K3NaTa2Nb2O12 (P-4m2)

This crystal was modelled from KTaO3 (Pm-3m) by replacing 50% of the Ta by Nb in an ordered pattern, then replacing 25% of the K by Na in an ordered pattern.

VASP relaxed the cell in PBE, with PBE PAW potentials (O, Na_pv, K_sv, Nb_sv, Ta_pv), a 520 eV cutoff, Gaussian smearing of 0.02 eV. That geometry also served for the hybrid HSE06@PBE (GPAW). A copy was also relaxed with the machine-learned potential SevenNet-l3i5+D3(BJ).

Computing times, on virtual CPUs of a shared server
Method | k-points | One run
PBE (VASP) | 4×4×3 | not given
LAK (VASP) | 4×4×3 | not given
HSE06@PBE (GPAW) | 2×2×2 | 3.6 min on 6 CPUs
SevenNet-l3i5+D3(BJ) | n/a | 1.8 s on 1 CPU
One run is the wall time to compute the 20-atom cell from scratch, at fixed geometry with those k-points, plus any analysis of its bands, orbitals and charges, which differs between methods.

The crystal is tetragonal (P-4m2). Its primitive cell in POSCAR format:
K3NaTa2Nb2O12
1.0
0 4.0082 -4.0082
0 4.0082 4.0082
8.0994 0 0
O Na K Nb Ta
12 1 3 2 2
Direct
0.7509 0.7486 0.4966
0.2486 0.2509 0.0034
0.2491 0.2514 0.4966
0.7514 0.7491 0.0034
0.2491 0.7486 0.4966
0.7514 0.2509 0.0034
0.7509 0.2514 0.4966
0.2486 0.7491 0.0034
0 0 0.2491
0.5 0.5 0.7522
0 0 0.7478
0.5 0.5 0.2509
0 0.5 0.25
0.5 0 0.75
0 0.5 0.75
0.5 0 0.25
0 0 0.0142
0.5 0.5 0.4858
0 0 0.5104
0.5 0.5 0.9896

Band gap (eV): PBE gives 1.82, HSE06@PBE gives 3.65
Formation energy (eV/atom): PBE gives −2.605, SevenNet-l3i5+D3(BJ) gives −2.602
Volume per atom (Å³): PBE gives 13.01, SevenNet-l3i5+D3(BJ) gives 12.95

In PBE the gap is direct in this ordered cell; the valence edge is mainly O p; the conduction edge is mainly Nb d and Ta d.

At 0 K, PBE finds it unstable, with imaginary vibration at the zone centre (down to 118i cm⁻¹).